Relaxed structures: ScInN2

The amount of Zr in strained ScInN2 was varied, by putting it in place of one Sc atom in cells of 28 and 16 atoms. In each cell the atoms and the lattice normal to the strained plane relaxed.

Zr substituting for Sc in ScInN2 (R-3m), under +1.2% of biaxial strain in the (0001) plane ({111} on the underlying cubic axes), 14.3% Zr, relaxed in PBEsol (VASP):
{"group": "R-3", "cell": {"a": 8.707, "c": 15.588}, "sites": [["In", "3b", 0, 0, 0.5], ["In", "18f", 0.048, 0.8081, 0.1679], ["N", "6c", 0, 0, 0.2535], ["N", "18f", 0.0473, 0.8113, 0.9213], ["N", "18f", 0.0477, 0.8093, 0.4128], ["Sc", "18f", 0.0464, 0.8102, 0.6666], ["Zr", "3a", 0, 0, 0]]}

Zr substituting for Sc in ScInN2 (R-3m), under +1.2% of biaxial strain in the (0001) plane ({111} on the underlying cubic axes), 25% Zr, relaxed in PBEsol (VASP):
{"group": "R-3m", "cell": {"a": 6.582, "c": 15.666}, "sites": [["In", "3b", 0, 0, 0.5], ["In", "9d", 0, 0.5, 0.5], ["N", "6c", 0, 0, 0.2524], ["N", "18h", 0.0011, 0.5006, 0.7459], ["Sc", "9e", 0, 0.5, 0], ["Zr", "3a", 0, 0, 0]]}
